Relaxed structures: Pt2GeSi

Superlattices of Pt2GeSi and Pd2GeSi were built with (001) interfaces. Each has n planes of Pt and then n of Pd, and n was varied. Indices refer to the conventional cell of the ordered crystal (Pmc21). Each stands free: its atoms and lattice relaxed, so the two kinds of layer share one in-plane lattice. The two pure crystals are given unstrained, in the same structure.

PdPtGeSi (Pm), 1 + 1 superlattice, relaxed in PBE (Quantum ESPRESSO):
{"group": "Pm", "cell": {"a": 5.715, "b": 3.634, "c": 6.155, "beta": 90.12}, "sites": [["Ge", "1a", 0.3192, 0, 0.6674], ["Ge", "1a", 0.8165, 0, 0.3347], ["Pd", "1a", 0.4981, 0, 0.0534], ["Pd", "1b", 0.4962, 0.5, 0.432], ["Pt", "1a", 0.9995, 0, 0.9496], ["Pt", "1b", 0.9983, 0.5, 0.5614], ["Si", "1b", 0.1798, 0.5, 0.1673], ["Si", "1b", 0.6924, 0.5, 0.8342]]}

PdPtGeSi (Pm), 2 + 2 superlattice, relaxed in PBE (Quantum ESPRESSO):
{"group": "Pm", "cell": {"a": 6.157, "b": 3.629, "c": 11.433, "beta": 90.03}, "sites": [["Ge", "1a", 0.3319, 0, 0.4105], ["Ge", "1a", 0.3347, 0, 0.9075], ["Ge", "1a", 0.6647, 0, 0.159], ["Ge", "1a", 0.6685, 0, 0.6591], ["Pd", "1a", 0.055, 0, 0.7475], ["Pd", "1a", 0.9451, 0, 0.499], ["Pd", "1b", 0.435, 0.5, 0.7482], ["Pd", "1b", 0.5666, 0.5, 0.4999], ["Pt", "1a", 0.0486, 0, 0.2513], ["Pt", "1a", 0.9513, 0, 0.9998], ["Pt", "1b", 0.4347, 0.5, 0.2491], ["Pt", "1b", 0.5636, 0.5, 0.9974], ["Si", "1b", 0.1663, 0.5, 0.5934], ["Si", "1b", 0.1679, 0.5, 0.0921], ["Si", "1b", 0.8313, 0.5, 0.3416], ["Si", "1b", 0.8347, 0.5, 0.8444]]}
